Relaxed structures: TiNbC2

One point defect at a time was put into TiNbC2: Nb vacancy; O interstitial. The perfect cell has 32 atoms. Its lattice was held, and the atoms relaxed.

A neutral Nb vacancy in TiNbC2 (P4/mmm), 32-atom cell, relaxed in PBEsol (Quantum ESPRESSO):
{"group": "I4/mmm", "cell": {"a": 8.76, "c": 8.743}, "sites": [["C", "4d", 0, 0.5, 0.25], ["C", "4e", 0, 0, 0.2559], ["C", "8f", 0.25, 0.25, 0.25], ["C", "8i", 0, 0.2526, 0], ["C", "8j", 0, 0.2511, 0.5], ["Nb", "2b", 0, 0, 0.5], ["Nb", "4c", 0, 0.5, 0], ["Nb", "8h", 0.2468, 0.2468, 0], ["Ti", "16n", 0, 0.2472, 0.2482]]}

A neutral O interstitial in TiNbC2 (P4/mmm), 32-atom cell, relaxed in PBEsol (Quantum ESPRESSO):
33
Lattice="6.1946 0 4.3717 0 6.1946 4.3717 -6.1946 0 4.3717" pbc="T T T"
Nb 1.58 1.541 2.203
Nb -1.577 1.541 2.285
C 4.39 1.541 4.266
Ti 0.097 6.011 4.335
Ti 0.031 0.007 4.387
C -4.526 1.541 4.364
C -1.532 1.541 4.359
C 1.556 1.541 4.381
Ti -3.071 3.104 4.379
Ti 0.031 3.074 4.387
Ti 3.054 3.114 4.355
C -1.515 4.632 4.366
Nb -1.588 1.541 6.471
C -3.076 3.099 6.546
Nb -1.505 4.662 6.548
Nb 1.552 1.541 6.601
C -6.155 3.116 6.595
C 0.012 3.086 6.583
C 3.113 3.083 6.563
Nb -4.599 4.632 6.555
Nb 1.596 4.644 6.555
C -3.081 6.193 6.563
C 0.039 6.16 6.595
Ti 0.097 3.265 8.707
C -4.614 4.618 8.741
C -1.515 4.643 8.737
C 1.581 4.658 8.741
Ti 3.054 6.162 8.727
Ti -3.071 6.171 8.75
O -0.612 1.541 9.225
Nb -1.505 4.613 10.919
C -3.076 6.177 10.917
C 0.012 6.19 10.955
